Relaxed structures: YRh3C

One point defect at a time was put into YRh3C: C vacancy; Y vacancy. The perfect cell has 40 atoms. Its lattice was held, and the atoms relaxed.

A neutral C vacancy in YRh3C (Pm-3m), 40-atom cell, spin-polarized, relaxed in PBEsol:
{"group": "Pm-3m", "cell": {"a": 8.244}, "sites": [["C", "1b", 0.5, 0.5, 0.5], ["C", "3c", 0, 0.5, 0.5], ["C", "3d", 0, 0, 0.5], ["Rh", "6e", 0, 0, 0.2517], ["Rh", "6f", 0.2504, 0.5, 0.5], ["Rh", "12h", 0, 0.2513, 0.5], ["Y", "8g", 0.2457, 0.2457, 0.2457]]}

A neutral Y vacancy in YRh3C (Pm-3m), 40-atom cell, relaxed in PBEsol:
{"group": "Pm-3m", "cell": {"a": 8.244}, "sites": [["C", "8g", 0.2477, 0.2477, 0.2477], ["Rh", "12i", 0, 0.2489, 0.2489], ["Rh", "12j", 0.2503, 0.2503, 0.5], ["Y", "1b", 0.5, 0.5, 0.5], ["Y", "3c", 0, 0.5, 0.5], ["Y", "3d", 0, 0, 0.5]]}
